Relaxed structures: Al2SeS

In a sheet of Al2SeS, one Se atom in 9 was replaced by As or I. All runs used one cell of 36 atoms, in which the atoms and the in-plane lattice relaxed.

As substituting for Se in a sheet of Al2SeS, 1 in 9, spin-polarized, relaxed in PBEsol (VASP):
36
Lattice="10.9296 0 0 -5.4648 9.4653 0 0 0 17.8474" pbc="T T F"
Se -1.828 3.177 6.454
Se 1.828 3.177 6.454
Se -3.627 6.294 6.454
Se 3.627 6.294 6.454
Se -1.799 9.46 6.454
Se 1.799 9.46 6.454
Se 5.465 3.155 6.556
Se 0 6.31 6.558
As 0 0 6.944
Al 5.465 1.016 7.706
Al 1.953 1.127 7.723
Al 8.977 1.127 7.723
Al 0 4.169 7.704
Al 3.612 4.225 7.706
Al 7.318 4.225 7.706
Al 5.465 7.211 7.723
Al -1.855 7.381 7.704
Al 1.855 7.381 7.704
Al 5.465 1.026 10.291
Al 1.881 1.086 10.316
Al 9.049 1.086 10.316
Al 0 4.184 10.292
Al 3.621 4.22 10.291
Al 7.309 4.22 10.291
Al 5.465 7.294 10.316
Al -1.841 7.373 10.292
Al 1.841 7.373 10.292
S 0 0 11.209
S 5.465 3.155 11.273
S 0 6.31 11.273
S -1.819 3.17 11.362
S 1.819 3.17 11.362
S -3.629 6.305 11.362
S 3.629 6.305 11.362
S -1.81 9.455 11.362
S 1.81 9.455 11.362

I substituting for Se in a sheet of Al2SeS, 1 in 9, spin-polarized, relaxed in PBEsol (VASP):
36
Lattice="10.8954 0 0 -5.4477 9.4357 0 0 0 17.8474" pbc="T T F"
I 0 0 6.377
Se 5.448 3.145 6.46
Se -1.812 3.17 6.466
Se 1.812 3.17 6.466
Se -3.608 6.281 6.466
Se 0 6.29 6.524
Se 3.608 6.281 6.466
Se -1.796 9.42 6.466
Se 1.796 9.42 6.466
Al 5.448 1.07 7.716
Al 0 4.185 7.735
Al 3.65 4.183 7.716
Al 7.245 4.183 7.716
Al -1.824 7.343 7.735
Al 1.824 7.343 7.735
Al 2.047 1.182 7.799
Al 8.849 1.182 7.799
Al 5.448 7.072 7.799
Al 1.846 1.066 10.347
Al 5.448 1.061 10.288
Al 9.05 1.066 10.347
Al 0 4.184 10.312
Al 3.642 4.188 10.288
Al 7.253 4.188 10.288
Al -1.824 7.344 10.312
Al 1.824 7.344 10.312
Al 5.448 7.305 10.347
S 0 0 11.304
S 5.448 3.145 11.327
S 0 6.29 11.318
S -1.818 3.159 11.351
S 1.818 3.159 11.351
S -3.621 6.282 11.351
S 3.621 6.282 11.351
S -1.803 9.43 11.351
S 1.803 9.43 11.351
